Relaxed structures: MoNi8

Films of MoNi8 with (100) faces were cut to different thicknesses. Each has the bulk's composition, and bare surfaces. Indices refer to the conventional cell of the ordered crystal (I4/mmm). On the cubic axes of the simpler crystal in which Ni and Mo aren't told apart, (100) is of the type {110}. The in-plane lattice was held at the bulk's, and all atoms relaxed.

The (100) surface of MoNi8 (I4/mmm), 3.7 Å film, spin-polarized, relaxed in PBEsol:
9
Lattice="7.4354 0 0 0 3.5236 0 0 0 15.487" pbc="T T F"
Ni 0 0 6.62
Ni 2.468 0 6.554
Ni 4.967 0 6.554
Ni 1.224 1.762 7.744
Mo 3.718 1.762 7.744
Ni 6.212 1.762 7.744
Ni 0 0 8.867
Ni 2.468 0 8.933
Ni 4.967 0 8.933

The (100) surface of MoNi8 (I4/mmm), 7.4 Å film, spin-polarized, relaxed in PBEsol:
18
Lattice="7.4354 0 0 0 3.5236 0 0 0 19.2048" pbc="T T F"
Ni 2.444 0 6.556
Ni 4.992 0 6.556
Ni 0 0 6.669
Mo 3.718 1.762 7.651
Ni 1.22 1.762 7.765
Ni 6.215 1.762 7.765
Ni 0 0 9.042
Ni 2.474 0 8.982
Ni 4.962 0 8.982
Ni 1.244 1.762 10.223
Ni 3.718 1.762 10.163
Ni 6.191 1.762 10.223
Ni 2.497 0 11.44
Ni 4.938 0 11.44
Mo 0 0 11.554
Ni 3.718 1.762 12.536
Ni 1.274 1.762 12.649
Ni 6.161 1.762 12.649

The (100) surface of MoNi8 (I4/mmm), 11.2 Å film, relaxed in PBEsol:
27
Lattice="7.4354 0 0 0 3.5236 0 0 0 22.9225" pbc="T T F"
Ni 0 0 6.643
Ni 2.454 0 6.573
Ni 4.981 0 6.573
Ni 1.223 1.762 7.748
Mo 3.718 1.762 7.682
Ni 6.212 1.762 7.748
Ni 0 0 8.995
Ni 2.477 0 9.006
Ni 4.958 0 9.006
Ni 1.248 1.762 10.225
Ni 3.718 1.762 10.21
Ni 6.187 1.762 10.225
Mo 0 0 11.461
Ni 2.491 0 11.461
Ni 4.944 0 11.461
Ni 1.248 1.762 12.698
Ni 3.718 1.762 12.712
Ni 6.187 1.762 12.698
Ni 0 0 13.927
Ni 2.477 0 13.917
Ni 4.958 0 13.917
Ni 1.223 1.762 15.175
Mo 3.718 1.762 15.241
Ni 6.212 1.762 15.175
Ni 0 0 16.28
Ni 2.454 0 16.35
Ni 4.981 0 16.35

The (100) surface of MoNi8 (I4/mmm), 14.9 Å film, relaxed in PBEsol:
36
Lattice="7.4354 0 0 0 3.5236 0 0 0 26.6403" pbc="T T F"
Ni 2.453 0 6.57
Ni 4.982 0 6.57
Ni 0 0 6.653
Mo 3.718 1.762 7.674
Ni 1.222 1.762 7.753
Ni 6.213 1.762 7.753
Ni 0 0 9.007
Ni 2.476 0 9.001
Ni 4.959 0 9.001
Ni 1.248 1.762 10.235
Ni 3.718 1.762 10.197
Ni 6.187 1.762 10.235
Mo 0 0 11.47
Ni 2.488 0 11.455
Ni 4.948 0 11.455
Ni 1.244 1.762 12.715
Ni 3.718 1.762 12.677
Ni 6.191 1.762 12.715
Ni 2.474 0 13.925
Ni 4.962 0 13.925
Ni 0 0 13.963
Ni 1.23 1.762 15.185
Mo 3.718 1.762 15.17
Ni 6.206 1.762 15.185
Ni 0 0 16.443
Ni 2.47 0 16.405
Ni 4.966 0 16.405
Ni 1.241 1.762 17.639
Ni 3.718 1.762 17.634
Ni 6.194 1.762 17.639
Ni 2.495 0 18.887
Ni 4.94 0 18.887
Mo 0 0 18.966
Ni 3.718 1.762 19.987
Ni 1.265 1.762 20.071
Ni 6.171 1.762 20.071
